Relaxed structures: GdH3

One point defect at a time was put into GdH3: H vacancy (9-fold site); H vacancy (5-fold site); Gd vacancy. The perfect cell has 24 atoms. Its lattice was held, and the atoms relaxed.

GdH3 (P-3c1), spin-polarized, relaxed in PBEsol:
{"group": "P-3c1", "cell": {"a": 6.352, "c": 6.571}, "sites": [["Gd", "6f", 0, 0.3356, 0.25], ["H", "2a", 0, 0, 0.25], ["H", "4d", "1/3", "2/3", 0.1822], ["H", "12g", 0.0211, 0.3447, 0.905]]}

A neutral H vacancy (9-fold site) in GdH3 (P-3c1), 24-atom cell, spin-polarized, relaxed in PBEsol:
{"group": "P321", "cell": {"a": 6.352, "c": 6.571}, "sites": [["Gd", "3e", 0, 0.3357, 0], ["Gd", "3f", 0, 0.6656, 0.5], ["H", "1b", 0, 0, 0.5], ["H", "2d", "1/3", "2/3", 0.4325], ["H", "2d", "1/3", "2/3", 0.9489], ["H", "6g", 0.0137, 0.6811, 0.1541], ["H", "6g", 0.0219, 0.3501, 0.656]]}

A neutral H vacancy (5-fold site) in GdH3 (P-3c1), 24-atom cell, spin-polarized, relaxed in PBEsol:
23
Lattice="6.3524 0 0 -3.1762 5.5013 0 0 0 6.5714" pbc="T T T"
H 4.301 0.12 0.556
H 1.02 1.765 0.564
H 4.19 3.601 0.564
H -0.006 3.661 1.256
Gd 2.106 3.666 1.592
Gd -1.058 5.493 1.592
Gd 5.292 1.835 1.681
H 3.163 1.832 1.94
H 3.178 5.492 1.931
H 0.988 1.961 2.629
H -1.976 3.674 2.629
H 0.992 5.388 2.612
H 2.078 0.071 3.845
H 2.195 3.669 3.845
H 5.252 1.768 3.971
H -0.03 3.622 4.703
Gd 1.127 1.827 4.88
Gd 4.191 3.726 4.88
Gd 1.026 5.45 4.876
H 6.314 0.062 5.289
H 3.245 1.834 5.295
H 2.042 3.667 5.89
H -1.026 5.438 5.89

A neutral Gd vacancy in GdH3 (P-3c1), 24-atom cell, spin-polarized, relaxed in PBEsol:
{"group": "Amm2", "cell": {"a": 6.571, "b": 11.003, "c": 6.352}, "sites": [["Gd", "2b", 0.5, 0, 0.3191], ["Gd", "4d", 0, 0.1605, 0.159], ["Gd", "4e", 0.5, 0.1875, 0.8474], ["H", "2a", 0, 0, 0.9649], ["H", "2b", 0.5, 0, 0.9844], ["H", "4c", 0.1626, 0, 0.2792], ["H", "4c", 0.4362, 0, 0.6638], ["H", "8f", 0.162, 0.1975, 0.8605], ["H", "8f", 0.3469, 0.1617, 0.1628], ["H", "8f", 0.3511, 0.1514, 0.5187]]}
